Orthorhombic Y2FeSbO7 from first principles

The starting structure is Materials Project mp-1216121.

Method
VASP relaxed the atoms and the lattice in PBE+U, with PBE PAW potentials (O, Fe_pv, Y_sv, Sb), a 520 eV cutoff, Gaussian smearing of 0.05 eV, U = 5.3 eV on Fe d and 4×4×4 k-points along the computed cell's own vectors. r2SCAN was run once at that geometry, with no U, from the same starting spins. The spins are collinear and spin–orbit coupling is left out, so no moment has an orbital part. An atom's moment is the part within a sphere round it, so the atoms' moments needn't add up to the cell's. In a test, such moments on V to Ni lay typically 0.2 to 0.4 μB from measured ordered moments. In a test, a search of spin orders like the one below ended with antiparallel spins for three in four known antiferromagnets, and with parallel ones for seven in eight ferromagnets.

Computing times, on virtual CPUs of a shared Intel Xeon server
Method | k-points | Work | Runs | Total CPU time
PBE+U (VASP) | 4×4×4 | 1 cell of 22 atoms, relaxed | 5 | 91 min
r2SCAN (VASP) | 4×4×4 | 1 cell of 22 atoms, fixed geometry | 1 | 43 min
A total includes any relaxation, mostly from another method's geometry, and further runs for band edges, spin states, other properties or references, whose cells and meshes can differ.

The PBE+U formation energy is against the pure elements, each relaxed by the same method but with no U on Fe. It includes the fitted corrections of Wang et al. (2021) that the Materials Project uses: −0.687 eV for each O and −2.256 eV for each Fe. In a test on known compounds, such values lay typically 0.05 eV per atom from measured enthalpies, and over 0.18 in one case of ten. It doesn't show whether the crystal is stable against other compounds.

Results
Property | Method and value
Net spin moment of the 22-atom cell | PBE+U gives 0.00 μB, r2SCAN gives 0.00 μB
Formation energy | PBE+U gives −2.897 eV/atom
Volume | PBE+U gives 12.49 Å³ per atom

In PBE+U the state given has antiparallel spins that cancel, and a gap at the computed k-points. Its spins started with sizes of 5 μB on Fe. The crystal was first relaxed from a start with parallel spins, and one other pattern of signs was then tried at that geometry. That lay 52 meV per atom of Fe below the first state, so it was relaxed in its turn and is the one given. The first had parallel spins, with a net moment of 10.00 μB for this cell. An order that wasn't tried may lie lower. The relaxation kept the symmetry of the atoms and their starting spins. Any distortions of under 0.02 Å were then averaged out.

Structure
The crystal is orthorhombic (Imma). Its 22-atom cell in JSON:
{"lattice_angstrom": [[-3.6215, 3.6853, 5.148], [3.6215, -3.6853, 5.148], [3.6215, 3.6853, -5.148]], "species": ["O", "O", "O", "O", "O", "O", "O", "O", "O", "O", "O", "O", "O", "O", "Fe", "Fe", "Y", "Y", "Y", "Y", "Sb", "Sb"], "fractional": [[0.3305, 0.5805, 0.75], [0.9122, 0.1622, 0.75], [0.3388, 0.1688, 0.7593], [0.9095, 0.5795, 0.7407], [0.3388, 0.5795, 0.17], [0.9095, 0.1688, 0.33], [0.6695, 0.4195, 0.25], [0.0878, 0.8378, 0.25], [0.6612, 0.8312, 0.2407], [0.0905, 0.4205, 0.2593], [0.6612, 0.4205, 0.83], [0.0905, 0.8312, 0.67], [0.6232, 0.8732, 0.75], [0.3768, 0.1268, 0.25], [0.0, 0.5, 0.0], [0.0, 0.0, 0.5], [0.5, 0.0, 0.0], [0.5, 0.5, 0.5], [0.5, 0.0, 0.5], [0.0, 0.0, 0.0], [0.0, 0.5, 0.5], [0.5, 0.5, 0.0]]}

Spin moments in μB, in the same order of atoms:
PBE+U: 0.00 0.00 −0.05 0.05 0.05 −0.05 0.00 0.00 −0.05 0.05 0.05 −0.05 0.00 0.00 4.30 −4.30 −0.01 0.01 0.00 0.00 0.00 0.00
r2SCAN: 0.00 0.00 −0.07 0.07 0.07 −0.07 0.00 0.00 −0.07 0.07 0.07 −0.07 0.00 0.00 4.13 −4.13 −0.01 0.01 0.00 0.00 0.00 0.00